NbWV2S8 (P-6m2)

The starting structure is that of WS2 (P6_3/mmc), with 1/2 of the W replaced by V and 1/4 of the W replaced by Nb in one ordered arrangement.

We optimised the atoms and lattice with plane-wave PBE+D3(BJ) in VASP, keeping the symmetry. We then ran rSCAN (Quantum ESPRESSO) and LDA (GPAW) on the result.

Computing times, on virtual CPUs of a shared server
Method | k-points | One run
PBE+D3(BJ) (VASP) | 11×11×2 | not given
LDA (GPAW) | 11×11×2 | 24 min on 8 CPUs
rSCAN (Quantum ESPRESSO) | 11×11×2 | not given
One run is the wall time to compute the 12-atom cell from scratch, at fixed geometry with those k-points, plus any analysis of its bands, orbitals and charges, which differs between methods.

The density of states is a broadened average over interpolated bands, and can be 20% or more from the value at the Fermi level itself. The formation energy's elemental references include the S8 molecule. The spins were started parallel.

data_NbWV2S8
_symmetry_space_group_name_H-M 'P-6m2'
_symmetry_Int_Tables_number 187
_cell_length_a 3.185
_cell_length_b 3.185
_cell_length_c 23.597
_cell_angle_alpha 90
_cell_angle_beta 90
_cell_angle_gamma 120
loop_
_atom_site_label
_atom_site_fract_x
_atom_site_fract_y
_atom_site_fract_z
S1 0.3333 0.6667 0.068
S2 0.6667 0.3333 0.3121
S3 0.6667 0.3333 0.1875
S4 0.3333 0.6667 0.4338
V1 0.3333 0.6667 0.2497
Nb1 0.6667 0.3333 0
W1 0.6667 0.3333 0.5

Property | Method and value
Formation energy (eV/atom) | PBE+D3(BJ) gives −1.009
Spin moment per atom (μB) | PBE+D3(BJ) gives 0.15, rSCAN gives 0.15, LDA gives 0.00
Volume per atom (Å³) | PBE+D3(BJ) gives 17.28
Density of states within 0.4 eV of E_F (states/eV per atom) | PBE+D3(BJ) gives 0.42, rSCAN gives 0.27, LDA gives 0.56

It has no band gap in PBE+D3(BJ), and the states at the Fermi level are mainly V d, Nb d and S p.